Relaxed structures: Zr2O

In Zr2O, a fraction x of the Zr atoms was replaced by Hf. Every composition used one cell of 12 atoms with 8 of these sites, and the atoms and the lattice relaxed.

Zr2O (Pnnm), relaxed in r2SCAN:
{"group": "Pnnm", "cell": {"a": 5.165, "b": 5.739, "c": 3.215}, "sites": [["O", "2a", 0, 0, 0], ["Zr", "4g", 0.2413, 0.3381, 0]]}

Zr2O (Pnnm), relaxed in PBEsol:
{"group": "Pnnm", "cell": {"a": 5.122, "b": 5.671, "c": 3.188}, "sites": [["O", "2a", 0, 0, 0], ["Zr", "4g", 0.2416, 0.3381, 0]]}

Zr2O (Pnnm), relaxed in r2SCAN+rVV10:
{"group": "Pnnm", "cell": {"a": 5.152, "b": 5.725, "c": 3.207}, "sites": [["O", "2a", 0, 0, 0], ["Zr", "4g", 0.241, 0.3381, 0]]}

Zr2O (Pnnm), relaxed in HSE06:
{"group": "Pnnm", "cell": {"a": 5.15, "b": 5.723, "c": 3.2}, "sites": [["O", "2a", 0, 0, 0], ["Zr", "4g", 0.242, 0.339, 0]]}

HfZr7O4 (Cm), relaxed in PBEsol:
{"group": "Cm", "cell": {"a": 10.224, "b": 6.363, "c": 7.628, "beta": 131.95}, "sites": [["Hf", "2a", 0.0483, 0, 0.3378], ["O", "2a", 0.0001, 0.5, 0.0005], ["O", "2a", 0.4997, 0.5, 0.0017], ["O", "4b", 0.001, 0.2483, 0.4998], ["Zr", "2a", 0.0489, 0.5, 0.3384], ["Zr", "2a", 0.4495, 0, 0.6599], ["Zr", "2a", 0.4513, 0.5, 0.662], ["Zr", "4b", 0.2102, 0.2502, 0.1614], ["Zr", "4b", 0.2899, 0.2498, 0.8387]]}

HfZr7O4 (Cm), relaxed in r2SCAN+rVV10:
{"group": "Cm", "cell": {"a": 10.28, "b": 6.399, "c": 7.68, "beta": 131.86}, "sites": [["Hf", "2a", 0.0482, 0, 0.3375], ["O", "2a", 0, 0.5, 0.0007], ["O", "2a", 0.4998, 0.5, 0.0023], ["O", "4b", 0.0013, 0.2474, 0.4997], ["Zr", "2a", 0.0488, 0.5, 0.338], ["Zr", "2a", 0.4492, 0, 0.6597], ["Zr", "2a", 0.4512, 0.5, 0.6623], ["Zr", "4b", 0.2105, 0.2503, 0.1616], ["Zr", "4b", 0.2896, 0.2498, 0.8384]]}

HfZrO (P2/m), relaxed in r2SCAN:
{"group": "P2/m", "cell": {"a": 5.118, "b": 3.187, "c": 5.726, "beta": 90.51}, "sites": [["Hf", "2n", 0.2629, 0.5, 0.1605], ["O", "1a", 0, 0, 0], ["O", "1h", 0.5, 0.5, 0.5], ["Zr", "2m", 0.2398, 0, 0.6604]]}

HfZrO (P2/m), relaxed in PBEsol:
{"group": "P2/m", "cell": {"a": 5.081, "b": 3.166, "c": 5.67, "beta": 90.4}, "sites": [["Hf", "2n", 0.2627, 0.5, 0.1604], ["O", "1a", 0, 0, 0], ["O", "1h", 0.5, 0.5, 0.5], ["Zr", "2m", 0.24, 0, 0.6601]]}

HfZrO (P2/m), relaxed in r2SCAN+rVV10:
{"group": "P2/m", "cell": {"a": 5.105, "b": 3.178, "c": 5.708, "beta": 90.53}, "sites": [["Hf", "2n", 0.2631, 0.5, 0.1606], ["O", "1a", 0, 0, 0], ["O", "1h", 0.5, 0.5, 0.5], ["Zr", "2m", 0.2395, 0, 0.6605]]}

HfZrO (P2/m), relaxed in HSE06:
{"group": "P2/m", "cell": {"a": 5.116, "b": 3.18, "c": 5.723, "beta": 90.23}, "sites": [["Hf", "2n", 0.2626, 0.5, 0.1599], ["O", "1a", 0, 0, 0], ["O", "1h", 0.5, 0.5, 0.5], ["Zr", "2m", 0.2409, 0, 0.6593]]}

Hf3ZrO2 (C2/m), relaxed in r2SCAN+rVV10:
{"group": "C2/m", "cell": {"a": 10.163, "b": 6.326, "c": 7.622, "beta": 131.59}, "sites": [["Hf", "4i", 0.2111, 0, 0.1613], ["Hf", "8j", 0.0518, 0.2495, 0.3402], ["O", "2c", 0, 0, 0.5], ["O", "2d", 0, 0.5, 0.5], ["O", "4g", 0, 0.2455, 0], ["Zr", "4i", 0.2107, 0.5, 0.1583]]}

Hf2O (Pnnm), relaxed in r2SCAN+rVV10:
{"group": "Pnnm", "cell": {"a": 5.058, "b": 5.687, "c": 3.149}, "sites": [["Hf", "4g", 0.2362, 0.3407, 0], ["O", "2a", 0, 0, 0]]}
